Relaxed structures: Ge7SeTe6

Biaxial strain was applied to Ge7SeTe6 in the (0001) plane. Positive strain is tensile. The atoms and the rest of the lattice relaxed, so that the only stress is the imposed one.

Ge7SeTe6 (R3), -1.2% biaxial strain in the (0001) plane, relaxed in r2SCAN (VASP):
{"group": "R3", "cell": {"a": 10.839, "c": 11.234}, "sites": [["Ge", "3a", 0, 0, 0.9953], ["Ge", "9b", 0.0456, 0.818, 0.6581], ["Ge", "9b", 0.1462, 0.4308, 0.99], ["Se", "3a", 0, 0, 0.543], ["Te", "9b", 0.0492, 0.8067, 0.1909], ["Te", "9b", 0.1396, 0.4261, 0.5306]]}

Ge7SeTe6 (R3), -1.2% biaxial strain in the (0001) plane, relaxed in PBEsol (VASP):
{"group": "R3", "cell": {"a": 10.795, "c": 10.503}, "sites": [["Ge", "3a", 0, 0, 0.003], ["Ge", "9b", 0.0459, 0.8186, 0.6627], ["Ge", "9b", 0.146, 0.4326, 0.0002], ["Se", "3a", 0, 0, 0.5287], ["Te", "9b", 0.0469, 0.806, 0.1847], ["Te", "9b", 0.139, 0.4264, 0.5242]]}

Ge7SeTe6 (R3), -2.4% biaxial strain in the (0001) plane, relaxed in r2SCAN (VASP):
{"group": "R3", "cell": {"a": 10.707, "c": 11.47}, "sites": [["Ge", "3a", 0, 0, 0.9946], ["Ge", "9b", 0.0454, 0.8172, 0.6579], ["Ge", "9b", 0.1473, 0.432, 0.9888], ["Se", "3a", 0, 0, 0.545], ["Te", "9b", 0.0494, 0.8063, 0.1906], ["Te", "9b", 0.1393, 0.4258, 0.5319]]}

Ge7SeTe6 (R3), -2.4% biaxial strain in the (0001) plane, relaxed in PBEsol (VASP):
{"group": "R3", "cell": {"a": 10.664, "c": 10.628}, "sites": [["Ge", "3a", 0, 0, 0.0027], ["Ge", "9b", 0.0459, 0.8185, 0.6628], ["Ge", "9b", 0.1467, 0.4334, 0.9999], ["Se", "3a", 0, 0, 0.5292], ["Te", "9b", 0.047, 0.8056, 0.1842], ["Te", "9b", 0.1386, 0.426, 0.5248]]}

Ge7SeTe6 (R3), -3.6% biaxial strain in the (0001) plane, relaxed in r2SCAN (VASP):
{"group": "R3", "cell": {"a": 10.575, "c": 11.8}, "sites": [["Ge", "3a", 0, 0, 0.994], ["Ge", "9b", 0.0448, 0.8161, 0.6578], ["Ge", "9b", 0.1493, 0.4341, 0.9865], ["Se", "3a", 0, 0, 0.5478], ["Te", "9b", 0.05, 0.8057, 0.19], ["Te", "9b", 0.1392, 0.4256, 0.5342]]}

Ge7SeTe6 (R3), -3.6% biaxial strain in the (0001) plane, relaxed in PBEsol (VASP) (doubtful: it relaxed to a cell whose proportions differ from the given one's by over 8%):
{"group": "R3", "cell": {"a": 10.533, "c": 10.787}, "sites": [["Ge", "3a", 0, 0, 0.0023], ["Ge", "9b", 0.0456, 0.8181, 0.6635], ["Ge", "9b", 0.148, 0.4345, 0.9991], ["Se", "3a", 0, 0, 0.5309], ["Te", "9b", 0.0474, 0.8051, 0.1831], ["Te", "9b", 0.1379, 0.4255, 0.5256]]}

Ge7SeTe6 (R3), -3.6% biaxial strain in the (0001) plane, other dimensions held, relaxed in r2SCAN (VASP):
{"group": "R3", "cell": {"a": 10.575, "c": 11.048}, "sites": [["Ge", "3a", 0, 0, 0.9982], ["Ge", "9b", 0.0456, 0.8176, 0.6602], ["Ge", "9b", 0.1473, 0.4324, 0.993], ["Se", "3a", 0, 0, 0.5396], ["Te", "9b", 0.0487, 0.806, 0.1875], ["Te", "9b", 0.1388, 0.4257, 0.529]]}

Ge7SeTe6 (R3), -3.6% biaxial strain in the (0001) plane, other dimensions held, relaxed in PBEsol (VASP):
{"group": "R3", "cell": {"a": 10.533, "c": 10.38}, "sites": [["Ge", "3a", 0, 0, 0.0059], ["Ge", "9b", 0.0456, 0.8177, 0.6662], ["Ge", "9b", 0.1472, 0.4346, 0.005], ["Se", "3a", 0, 0, 0.5224], ["Te", "9b", 0.0461, 0.805, 0.1804], ["Te", "9b", 0.1382, 0.426, 0.5214]]}
